Relaxed structures: HfC

Shear strain was applied to HfC between [001] and [110]. The strain is the decrease of the right angle between them, in hundredths of a radian. Only the atoms relaxed in the strained cells.

HfC (Fm-3m), +1.12% shear strain between [001] and [110], relaxed in LDA (VASP):
{"group": "C2/m", "cell": {"a": 5.578, "b": 3.238, "c": 3.238, "beta": 124.84}, "sites": [["C", "2d", 0, 0.5, 0.5], ["Hf", "2a", 0, 0, 0]]}

HfC (Fm-3m), +2.25% shear strain between [001] and [110], relaxed in LDA (VASP):
{"group": "C2/m", "cell": {"a": 5.548, "b": 3.238, "c": 3.238, "beta": 124.4}, "sites": [["C", "2d", 0, 0.5, 0.5], ["Hf", "2a", 0, 0, 0]]}

HfC (Fm-3m), +3.38% shear strain between [001] and [110], relaxed in LDA (VASP):
{"group": "C2/m", "cell": {"a": 5.518, "b": 3.238, "c": 3.238, "beta": 123.97}, "sites": [["C", "2d", 0, 0.5, 0.5], ["Hf", "2a", 0, 0, 0]]}
